Relaxed structures: LaIrAl3

The outermost plane of Al on both faces of a (100) film of LaIrAl3 was replaced by Ga, Ge or In. The film has 20 atoms in its cell. They relaxed, at the in-plane lattice that an earlier step gave it.

A (100) film of LaIrAl3, about 9 Å thick, relaxed in PBEsol:
20
Lattice="10.8802 0 0 0 4.2623 0 0 0 19.417" pbc="T T F"
Al 0.919 2.131 6.271
Al 2.565 0 6.447
Al 8.189 0 6.579
La 5.522 2.131 6.696
Ir 9.378 2.131 6.782
Ir 4.103 0 8.325
La 10.787 0 8.493
Al 2.745 2.131 8.474
Al 6.508 0 8.807
Al 8.244 2.131 8.94
Al 2.804 0 10.477
Al 1.067 2.131 10.61
Al 8.185 0 10.943
La 5.347 2.131 10.924
Ir 9.543 2.131 11.092
Ir 3.938 0 12.635
La 0.082 0 12.721
Al 2.749 2.131 12.838
Al 8.005 2.131 12.97
Al 6.359 0 13.146

A (100) film of LaIrAl3, about 9 Å thick, relaxed in r2SCAN:
20
Lattice="10.8802 0 0 0 4.2623 0 0 0 19.417" pbc="T T F"
Al 0.945 2.131 6.247
Al 2.567 0 6.446
Al 8.192 0 6.531
La 5.488 2.131 6.609
Ir 9.378 2.131 6.722
Ir 4.087 0 8.345
La 10.808 0 8.5
Al 2.733 2.131 8.498
Al 6.506 0 8.747
Al 8.257 2.131 8.894
Al 2.817 0 10.523
Al 1.066 2.131 10.67
Al 8.173 0 10.919
La 5.367 2.131 10.917
Ir 9.527 2.131 11.072
Ir 3.937 0 12.695
La 0.048 0 12.808
Al 2.752 2.131 12.886
Al 8.007 2.131 12.971
Al 6.385 0 13.17

A (100) film of LaIrAl3, about 9 Å thick, with Ga for the outermost Al, relaxed in PBEsol:
20
Lattice="10.8802 0 0 0 4.2623 0 0 0 19.876" pbc="T T F"
Ga 2.538 0 6.646
Ga 1.004 2.131 6.576
Al 8.181 0 6.842
La 5.481 2.131 6.932
Ir 9.41 2.131 6.999
Ir 4.073 0 8.571
La 10.803 0 8.71
Al 2.753 2.131 8.775
Al 6.476 0 9.03
Al 8.241 2.131 9.127
Al 2.801 0 10.749
Al 1.036 2.131 10.845
Al 8.193 0 11.101
La 5.363 2.131 11.166
Ir 9.513 2.131 11.305
La 0.041 0 12.944
Ir 3.97 0 12.877
Al 2.74 2.131 13.034
Ga 7.978 2.131 13.23
Ga 6.444 0 13.3

A (100) film of LaIrAl3, about 9 Å thick, with Ga for the outermost Al, relaxed in r2SCAN:
20
Lattice="10.8802 0 0 0 4.2623 0 0 0 19.876" pbc="T T F"
Ga 2.555 0 6.625
Ga 1.049 2.131 6.556
Al 8.183 0 6.79
La 5.427 2.131 6.844
Ir 9.416 2.131 6.938
Ir 4.05 0 8.601
La 10.823 0 8.712
Al 2.741 2.131 8.821
Al 6.467 0 8.966
Al 8.25 2.131 9.069
Al 2.81 0 10.807
Al 1.027 2.131 10.91
Al 8.181 0 11.055
La 5.383 2.131 11.164
Ir 9.49 2.131 11.275
Ir 3.976 0 12.938
La 10.867 0 13.032
Al 2.743 2.131 13.086
Ga 6.489 0 13.32
Ga 7.995 2.131 13.251

A (100) film of LaIrAl3, about 9 Å thick, with Ge for the outermost Al, relaxed in PBEsol:
20
Lattice="10.8802 0 0 0 4.2623 0 0 0 19.876" pbc="T T F"
Ge 2.548 0 6.605
Ge 0.99 2.131 6.619
Al 8.203 0 6.858
La 5.491 2.131 6.955
Ir 9.436 2.131 6.954
Ir 4.021 0 8.58
La 10.876 0 8.729
Al 2.701 2.131 8.775
Al 6.455 0 9.023
Al 8.238 2.131 9.079
Al 2.798 0 10.797
Al 1.015 2.131 10.853
Al 8.141 0 11.101
La 5.436 2.131 11.147
Ir 9.462 2.131 11.296
La 0.051 0 12.921
Ir 3.996 0 12.922
Al 2.763 2.131 13.018
Ge 6.43 0 13.257
Ge 7.988 2.131 13.271

A (100) film of LaIrAl3, about 9 Å thick, with Ge for the outermost Al, relaxed in r2SCAN:
20
Lattice="10.8802 0 0 0 4.2623 0 0 0 19.876" pbc="T T F"
Ge 2.626 0 6.556
Ge 1.049 2.131 6.662
Al 8.199 0 6.781
La 5.382 2.131 6.816
Ir 9.448 2.131 6.858
La 0.026 0 8.742
Ir 3.985 0 8.654
Al 6.428 0 8.93
Al 2.7 2.131 8.859
Al 8.238 2.131 8.982
Al 2.798 0 10.894
Al 0.987 2.131 10.946
Al 8.14 0 11.017
La 5.466 2.131 11.134
Ir 9.425 2.131 11.221
Ir 4.008 0 13.018
La 10.822 0 13.06
Al 2.758 2.131 13.095
Ge 6.489 0 13.214
Ge 8.066 2.131 13.32

A (100) film of LaIrAl3, about 9 Å thick, with In for the outermost Al, relaxed in PBEsol:
20
Lattice="10.8802 0 0 0 4.2623 0 0 0 19.876" pbc="T T F"
In 0.922 2.131 6.147
In 2.882 0 6.164
Al 8.099 0 6.916
La 5.577 2.131 6.946
Ir 9.29 2.131 7.021
Ir 4.051 0 8.576
La 10.776 0 8.644
Al 2.766 2.131 8.73
Al 6.425 0 9.105
Al 8.172 2.131 9.185
Al 2.732 0 10.691
Al 0.985 2.131 10.771
Al 8.206 0 11.146
La 5.336 2.131 11.231
Ir 9.491 2.131 11.3
La 0.137 0 12.93
Ir 3.85 0 12.855
Al 2.659 2.131 12.96
In 6.362 0 13.729
In 8.323 2.131 13.712

A (100) film of LaIrAl3, about 9 Å thick, with In for the outermost Al, relaxed in r2SCAN:
20
Lattice="10.8802 0 0 0 4.2623 0 0 0 19.876" pbc="T T F"
In 0.928 2.131 6.088
In 2.885 0 6.154
Al 8.099 0 6.881
La 5.576 2.131 6.86
Ir 9.28 2.131 6.955
Ir 4.025 0 8.603
La 10.806 0 8.632
Al 2.772 2.131 8.774
Al 6.412 0 9.056
Al 8.177 2.131 9.134
Al 2.737 0 10.742
Al 0.972 2.131 10.82
Al 8.212 0 11.102
La 5.366 2.131 11.244
Ir 9.466 2.131 11.273
Ir 3.84 0 12.921
La 0.135 0 13.016
Al 2.659 2.131 12.995
In 8.325 2.131 13.722
In 6.368 0 13.788
